Relaxed structures: WO3

The crystal structure of WO3 was changed from P6/mmm to P4/nmm or Pm-3m. The composition was held, and the atoms and the lattice relaxed within each structure's symmetry.

WO3 (P6/mmm), relaxed in LDA (VASP):
{"group": "P6/mmm", "cell": {"a": 7.376, "c": 3.791}, "sites": [["O", "3g", 0, 0.5, 0.5], ["O", "6l", 0.2148, 0.4295, 0], ["W", "3f", 0, 0.5, 0]]}

WO3 (P4/nmm), relaxed in LDA (VASP):
{"group": "P4/nmm", "origin": 2, "cell": {"a": 5.317, "c": 3.872}, "sites": [["O", "2c", 0.25, 0.25, 0.5152], ["O", "4d", 0, 0, 0], ["W", "2c", 0.25, 0.25, 0.0568]]}

WO3 (Pm-3m), relaxed in LDA (VASP):
{"group": "Pm-3m", "cell": {"a": 3.791}, "sites": [["O", "3d", 0, 0, 0.5], ["W", "1a", 0, 0, 0]]}
